Computed properties of YPd6Zn (P4/mmm)

This crystal was built from YPd6Ga (P4/mmm) by replacing Ga by Zn.

How was it computed?
The geometry is from r2SCAN (our DFT code, 500 eV cutoff) under symmetry constraints. Values from PBEsol (our DFT code) follow a separate relaxation.

Computing times, on virtual CPUs of a shared AMD EPYC server
Method | k-points | One run
r2SCAN (our DFT code) | 10×10×5 | 65 s on 1 CPU
PBEsol (our DFT code) | 10×10×5 | 42 s on 1 CPU
r2SCAN-L (VASP) | 10×10×5 | not given
r2SCAN+rVV10 (VASP) | 10×10×5 | not given
HSE06 (our DFT code) | 8×8×4 | 54 s on 6 CPUs
HSE12s (our DFT code) | 8×8×4 | 58 s on 6 CPUs
One run is the wall time to compute the 8-atom cell from scratch, at fixed geometry with those k-points, plus any analysis of its bands, orbitals and charges, which differs between methods.

The resistivity is only the part that phonons cause in a perfect, ordered crystal, by the Boltzmann equation with harmonic phonons and no thermal expansion. In tests, half of 74 compounds measured 1.1 to 2 times r2SCAN's value, or 1.2 to 2.1 times PBEsol's, in part from their defects. A quarter measured more, carbides often several times as much, and a few about a third less than was computed. The mean over directions is the inverse of the mean conductivity, and is near a polycrystal's value.

Where are the atoms?
The crystal is tetragonal (P4/mmm). Its primitive cell in POSCAR format:
YPd6Zn
1.0
4.0333 0 0
0 4.0333 0
0 0 7.8166
Zn Y Pd
1 1 6
Direct
0 0 0.5
0 0 0
0.5 0.5 0
0.5 0.5 0.5
0 0.5 0.2672
0 0.5 0.7328
0.5 0 0.2672
0.5 0 0.7328

What is known of its stability?
At 0 K, r2SCAN finds no imaginary vibration in a supercell of 144 atoms.

What does the calculation predict?
Method | Formation energy (eV/atom) | Volume per atom (Å³) | Resistivity from phonons at 300 K (mean over directions), in μΩ cm | Bulk modulus (GPa)
r2SCAN | −0.597 | 15.89 | 26.9 | n/a
PBEsol | −0.567 | 15.49 | 23.4 | 161

It has no band gap in r2SCAN, and the states at the Fermi level are mainly Pd d. It has none in HSE06 or HSE12s either. The machine-learned potential MACE-MPA-0 disagrees on the bulk modulus, giving 120 GPa.